Relaxed structures: BaCaAu2

In BaCaAu2, every Ca atom was replaced by Sc, Sr or Y. Each began in the structure of BaCaAu2, and the atoms and the lattice relaxed within its symmetry.

BaCaAu2 (P4/mmm), relaxed in r2SCAN (our DFT code):
{"group": "P4/mmm", "cell": {"a": 3.823, "c": 7.524}, "sites": [["Au", "2h", 0.5, 0.5, 0.2927], ["Ba", "1a", 0, 0, 0], ["Ca", "1b", 0, 0, 0.5]]}

BaCaAu2 (P4/mmm), relaxed in AM05 (VASP):
{"group": "P4/mmm", "cell": {"a": 3.783, "c": 7.44}, "sites": [["Au", "2h", 0.5, 0.5, 0.291], ["Ba", "1a", 0, 0, 0], ["Ca", "1b", 0, 0, 0.5]]}

BaCaAu2 (P4/mmm), relaxed in MS-B86bl (VASP):
{"group": "P4/mmm", "cell": {"a": 3.859, "c": 7.537}, "sites": [["Au", "2h", 0.5, 0.5, 0.2921], ["Ba", "1a", 0, 0, 0], ["Ca", "1b", 0, 0, 0.5]]}

BaCaAu2 (P4/mmm), relaxed in LAK (VASP):
{"group": "P4/mmm", "cell": {"a": 3.918, "c": 7.723}, "sites": [["Au", "2h", 0.5, 0.5, 0.2875], ["Ba", "1a", 0, 0, 0], ["Ca", "1b", 0, 0, 0.5]]}

BaCaAu2 (P4/mmm), relaxed in HSE06 (our DFT code):
{"group": "P4/mmm", "cell": {"a": 3.829, "c": 7.651}, "sites": [["Au", "2h", 0.5, 0.5, 0.2908], ["Ba", "1a", 0, 0, 0], ["Ca", "1b", 0, 0, 0.5]]}

BaCaAu2 (P4/mmm), relaxed in HSE12s+SOC (our DFT code):
{"group": "P4/mmm", "cell": {"a": 3.828, "c": 7.634}, "sites": [["Au", "2h", 0.5, 0.5, 0.2933], ["Ba", "1a", 0, 0, 0], ["Ca", "1b", 0, 0, 0.5]]}

BaScAu2 (P4/mmm), relaxed in PBEsol (our DFT code):
{"group": "P4/mmm", "cell": {"a": 3.497, "c": 7.702}, "sites": [["Au", "2h", 0.5, 0.5, 0.3107], ["Ba", "1a", 0, 0, 0], ["Sc", "1b", 0, 0, 0.5]]}

BaScAu2 (P4/mmm), relaxed in AM05 (VASP):
{"group": "P4/mmm", "cell": {"a": 3.51, "c": 7.687}, "sites": [["Au", "2h", 0.5, 0.5, 0.3111], ["Ba", "1a", 0, 0, 0], ["Sc", "1b", 0, 0, 0.5]]}

BaScAu2 (P4/mmm), relaxed in MS-B86bl (VASP):
{"group": "P4/mmm", "cell": {"a": 3.591, "c": 7.668}, "sites": [["Au", "2h", 0.5, 0.5, 0.3124], ["Ba", "1a", 0, 0, 0], ["Sc", "1b", 0, 0, 0.5]]}

BaScAu2 (P4/mmm), relaxed in LAK (VASP):
{"group": "P4/mmm", "cell": {"a": 3.66, "c": 7.817}, "sites": [["Au", "2h", 0.5, 0.5, 0.3109], ["Ba", "1a", 0, 0, 0], ["Sc", "1b", 0, 0, 0.5]]}

BaScAu2 (P4/mmm), relaxed in HSE06 (our DFT code):
{"group": "P4/mmm", "cell": {"a": 3.552, "c": 7.814}, "sites": [["Au", "2h", 0.5, 0.5, 0.312], ["Ba", "1a", 0, 0, 0], ["Sc", "1b", 0, 0, 0.5]]}

BaScAu2 (P4/mmm), relaxed in HSE12s+SOC (our DFT code):
{"group": "P4/mmm", "cell": {"a": 3.542, "c": 7.842}, "sites": [["Au", "2h", 0.5, 0.5, 0.3136], ["Ba", "1a", 0, 0, 0], ["Sc", "1b", 0, 0, 0.5]]}

BaSrAu2 (P4/mmm), relaxed in PBEsol (our DFT code):
{"group": "P4/mmm", "cell": {"a": 3.849, "c": 7.624}, "sites": [["Au", "2h", 0.5, 0.5, 0.2662], ["Ba", "1a", 0, 0, 0], ["Sr", "1b", 0, 0, 0.5]]}

BaSrAu2 (P4/mmm), relaxed in AM05 (VASP):
{"group": "P4/mmm", "cell": {"a": 3.87, "c": 7.66}, "sites": [["Au", "2h", 0.5, 0.5, 0.2652], ["Ba", "1a", 0, 0, 0], ["Sr", "1b", 0, 0, 0.5]]}

BaSrAu2 (P4/mmm), relaxed in MS-B86bl (VASP):
{"group": "P4/mmm", "cell": {"a": 3.937, "c": 7.807}, "sites": [["Au", "2h", 0.5, 0.5, 0.2647], ["Ba", "1a", 0, 0, 0], ["Sr", "1b", 0, 0, 0.5]]}

BaSrAu2 (P4/mmm), relaxed in LAK (VASP):
{"group": "P4/mmm", "cell": {"a": 4.024, "c": 7.951}, "sites": [["Au", "2h", 0.5, 0.5, 0.2663], ["Ba", "1a", 0, 0, 0], ["Sr", "1b", 0, 0, 0.5]]}

BaSrAu2 (P4/mmm), relaxed in HSE06 (our DFT code):
{"group": "P4/mmm", "cell": {"a": 3.934, "c": 7.832}, "sites": [["Au", "2h", 0.5, 0.5, 0.2679], ["Ba", "1a", 0, 0, 0], ["Sr", "1b", 0, 0, 0.5]]}

BaSrAu2 (P4/mmm), relaxed in HSE12s+SOC (our DFT code):
{"group": "P4/mmm", "cell": {"a": 3.928, "c": 7.836}, "sites": [["Au", "2h", 0.5, 0.5, 0.2694], ["Ba", "1a", 0, 0, 0], ["Sr", "1b", 0, 0, 0.5]]}

BaYAu2 (P4/mmm), relaxed in PBEsol (our DFT code):
{"group": "P4/mmm", "cell": {"a": 3.701, "c": 7.578}, "sites": [["Au", "2h", 0.5, 0.5, 0.3019], ["Ba", "1a", 0, 0, 0], ["Y", "1b", 0, 0, 0.5]]}

BaYAu2 (P4/mmm), relaxed in AM05 (VASP):
{"group": "P4/mmm", "cell": {"a": 3.708, "c": 7.59}, "sites": [["Au", "2h", 0.5, 0.5, 0.3028], ["Ba", "1a", 0, 0, 0], ["Y", "1b", 0, 0, 0.5]]}

BaYAu2 (P4/mmm), relaxed in MS-B86bl (VASP):
{"group": "P4/mmm", "cell": {"a": 3.767, "c": 7.657}, "sites": [["Au", "2h", 0.5, 0.5, 0.3047], ["Ba", "1a", 0, 0, 0], ["Y", "1b", 0, 0, 0.5]]}

BaYAu2 (P4/mmm), relaxed in LAK (VASP):
{"group": "P4/mmm", "cell": {"a": 3.833, "c": 7.823}, "sites": [["Au", "2h", 0.5, 0.5, 0.3009], ["Ba", "1a", 0, 0, 0], ["Y", "1b", 0, 0, 0.5]]}

BaYAu2 (P4/mmm), relaxed in HSE06 (our DFT code):
{"group": "P4/mmm", "cell": {"a": 3.711, "c": 7.885}, "sites": [["Au", "2h", 0.5, 0.5, 0.3036], ["Ba", "1a", 0, 0, 0], ["Y", "1b", 0, 0, 0.5]]}

BaYAu2 (P4/mmm), relaxed in HSE12s+SOC (our DFT code):
{"group": "P4/mmm", "cell": {"a": 3.714, "c": 7.86}, "sites": [["Au", "2h", 0.5, 0.5, 0.305], ["Ba", "1a", 0, 0, 0], ["Y", "1b", 0, 0, 0.5]]}

BaYAu2 (P4/mmm), held on the lattice of BaCaAu2, relaxed in r2SCAN (our DFT code):
{"group": "P4/mmm", "cell": {"a": 3.823, "c": 7.524}, "sites": [["Au", "2h", 0.5, 0.5, 0.3032], ["Ba", "1a", 0, 0, 0], ["Y", "1b", 0, 0, 0.5]]}

BaYAu2 (P4/mmm), held on the lattice of BaCaAu2, relaxed in PBEsol (our DFT code):
{"group": "P4/mmm", "cell": {"a": 3.764, "c": 7.424}, "sites": [["Au", "2h", 0.5, 0.5, 0.3016], ["Ba", "1a", 0, 0, 0], ["Y", "1b", 0, 0, 0.5]]}

BaYAu2 (P4/mmm), held on the lattice of BaCaAu2, relaxed in AM05 (VASP):
{"group": "P4/mmm", "cell": {"a": 3.783, "c": 7.44}, "sites": [["Au", "2h", 0.5, 0.5, 0.3028], ["Ba", "1a", 0, 0, 0], ["Y", "1b", 0, 0, 0.5]]}

BaYAu2 (P4/mmm), held on the lattice of BaCaAu2, relaxed in MS-B86bl (VASP):
{"group": "P4/mmm", "cell": {"a": 3.858, "c": 7.537}, "sites": [["Au", "2h", 0.5, 0.5, 0.3058], ["Ba", "1a", 0, 0, 0], ["Y", "1b", 0, 0, 0.5]]}

BaYAu2 (P4/mmm), held on the lattice of BaCaAu2, relaxed in LAK (VASP):
{"group": "P4/mmm", "cell": {"a": 3.918, "c": 7.723}, "sites": [["Au", "2h", 0.5, 0.5, 0.3015], ["Ba", "1a", 0, 0, 0], ["Y", "1b", 0, 0, 0.5]]}

BaYAu2 (P4/mmm), held on the lattice of BaCaAu2, relaxed in HSE06 (our DFT code):
{"group": "P4/mmm", "cell": {"a": 3.828, "c": 7.652}, "sites": [["Au", "2h", 0.5, 0.5, 0.3063], ["Ba", "1a", 0, 0, 0], ["Y", "1b", 0, 0, 0.5]]}

BaYAu2 (P4/mmm), held on the lattice of BaCaAu2, relaxed in HSE12s+SOC (our DFT code):
{"group": "P4/mmm", "cell": {"a": 3.828, "c": 7.634}, "sites": [["Au", "2h", 0.5, 0.5, 0.3073], ["Ba", "1a", 0, 0, 0], ["Y", "1b", 0, 0, 0.5]]}
